Relaxed structures: SnSiGe2

One point defect at a time was put into SnSiGe2: Si vacancy; Sn-on-Ge antisite; Ge-on-Sn antisite. The perfect cell has 32 atoms. Its lattice was held, and the atoms relaxed.

SnSiGe2 (P-4m2), relaxed in r2SCAN+rVV10:
{"group": "P-4m2", "cell": {"a": 4.097, "c": 5.841}, "sites": [["Ge", "2g", 0, 0.5, 0.2743], ["Si", "1c", 0.5, 0.5, 0.5], ["Sn", "1a", 0, 0, 0]]}

A neutral Si vacancy in SnSiGe2 (P-4m2), 32-atom cell, relaxed in r2SCAN:
{"group": "I-42m", "cell": {"a": 11.629, "c": 11.726}, "sites": [["Ge", "8i", 0.1169, 0.1169, 0.0869], ["Ge", "8i", 0.1229, 0.1229, 0.6177], ["Ge", "16j", 0.1247, 0.3723, 0.3857], ["Si", "2b", 0, 0, 0.5], ["Si", "4c", 0, 0.5, 0], ["Si", "8i", 0.2475, 0.2475, 0.5016], ["Sn", "16j", 0.0046, 0.2442, 0.2411]]}

A neutral Si vacancy in SnSiGe2 (P-4m2), 32-atom cell, relaxed in r2SCAN+rVV10:
{"group": "I-42m", "cell": {"a": 11.589, "c": 11.682}, "sites": [["Ge", "8i", 0.1147, 0.1147, 0.084], ["Ge", "8i", 0.1232, 0.1232, 0.6179], ["Ge", "16j", 0.1246, 0.372, 0.3854], ["Si", "2b", 0, 0, 0.5], ["Si", "4c", 0, 0.5, 0], ["Si", "8i", 0.2481, 0.2481, 0.5017], ["Sn", "16j", 0.0051, 0.2436, 0.2404]]}

A neutral Sn-on-Ge antisite in SnSiGe2 (P-4m2), 32-atom cell, relaxed in r2SCAN:
{"group": "Fmm2", "cell": {"a": 16.446, "b": 16.446, "c": 11.726}, "sites": [["Ge", "4a", 0, 0, 0.5121], ["Ge", "8b", 0.25, 0.25, 0.0123], ["Ge", "8c", 0, 0.2475, 0.5123], ["Ge", "8d", 0.2483, 0, 0.512], ["Ge", "16e", 0.1258, 0.1259, 0.736], ["Ge", "16e", 0.1259, 0.1264, 0.2399], ["Si", "8c", 0, 0.1237, 0.6247], ["Si", "8c", 0, 0.132, 0.131], ["Si", "16e", 0.2497, 0.1256, 0.1241], ["Sn", "4a", 0, 0, 0.0116], ["Sn", "8d", 0.1239, 0, 0.3747], ["Sn", "8d", 0.1312, 0, 0.8684], ["Sn", "16e", 0.1255, 0.2492, 0.8763]]}

A neutral Sn-on-Ge antisite in SnSiGe2 (P-4m2), 32-atom cell, relaxed in PBEsol:
{"group": "Fmm2", "cell": {"a": 16.427, "b": 16.427, "c": 11.693}, "sites": [["Ge", "4a", 0, 0, 0.5122], ["Ge", "8b", 0.25, 0.25, 0.0127], ["Ge", "8c", 0, 0.2474, 0.5124], ["Ge", "8d", 0.2483, 0, 0.5125], ["Ge", "16e", 0.1257, 0.126, 0.7358], ["Ge", "16e", 0.1259, 0.1264, 0.2397], ["Si", "8c", 0, 0.1237, 0.6247], ["Si", "8c", 0, 0.132, 0.131], ["Si", "16e", 0.2497, 0.1256, 0.1242], ["Sn", "4a", 0, 0, 0.0119], ["Sn", "8d", 0.124, 0, 0.3745], ["Sn", "8d", 0.1313, 0, 0.8683], ["Sn", "16e", 0.1255, 0.2492, 0.8763]]}

A neutral Sn-on-Ge antisite in SnSiGe2 (P-4m2), 32-atom cell, relaxed in r2SCAN+rVV10:
{"group": "Fmm2", "cell": {"a": 16.389, "b": 16.389, "c": 11.682}, "sites": [["Ge", "4a", 0, 0, 0.5122], ["Ge", "8b", 0.25, 0.25, 0.0124], ["Ge", "8c", 0, 0.2474, 0.5123], ["Ge", "8d", 0.2482, 0, 0.5121], ["Ge", "16e", 0.1258, 0.126, 0.736], ["Ge", "16e", 0.1259, 0.1264, 0.2398], ["Si", "8c", 0, 0.1237, 0.6248], ["Si", "8c", 0, 0.1321, 0.131], ["Si", "16e", 0.2497, 0.1256, 0.1241], ["Sn", "4a", 0, 0, 0.0117], ["Sn", "8d", 0.1239, 0, 0.3746], ["Sn", "8d", 0.1313, 0, 0.8684], ["Sn", "16e", 0.1256, 0.2492, 0.8763]]}

A neutral Ge-on-Sn antisite in SnSiGe2 (P-4m2), 32-atom cell, relaxed in r2SCAN:
{"group": "I-42m", "cell": {"a": 11.629, "c": 11.726}, "sites": [["Ge", "2a", 0, 0, 0], ["Ge", "8i", 0.1191, 0.1191, 0.1296], ["Ge", "8i", 0.1258, 0.1258, 0.6373], ["Ge", "16j", 0.1245, 0.3734, 0.3619], ["Si", "16j", 0.0009, 0.2482, 0.7525], ["Sn", "2b", 0, 0, 0.5], ["Sn", "4c", 0, 0.5, 0], ["Sn", "8i", 0.2488, 0.2488, 0.9997]]}

A neutral Ge-on-Sn antisite in SnSiGe2 (P-4m2), 32-atom cell, relaxed in PBEsol:
{"group": "I-42m", "cell": {"a": 11.616, "c": 11.693}, "sites": [["Ge", "2a", 0, 0, 0], ["Ge", "8i", 0.119, 0.119, 0.1298], ["Ge", "8i", 0.1257, 0.1257, 0.6376], ["Ge", "16j", 0.1245, 0.3734, 0.3616], ["Si", "16j", 0.0007, 0.2481, 0.7526], ["Sn", "2b", 0, 0, 0.5], ["Sn", "4c", 0, 0.5, 0], ["Sn", "8i", 0.2488, 0.2488, 0.9999]]}

A neutral Ge-on-Sn antisite in SnSiGe2 (P-4m2), 32-atom cell, relaxed in r2SCAN+rVV10:
{"group": "I-42m", "cell": {"a": 11.589, "c": 11.682}, "sites": [["Ge", "2a", 0, 0, 0], ["Ge", "8i", 0.1191, 0.1191, 0.1296], ["Ge", "8i", 0.1258, 0.1258, 0.6374], ["Ge", "16j", 0.1245, 0.3733, 0.3618], ["Si", "16j", 0.0008, 0.2481, 0.7526], ["Sn", "2b", 0, 0, 0.5], ["Sn", "4c", 0, 0.5, 0], ["Sn", "8i", 0.2488, 0.2488, 0.9998]]}
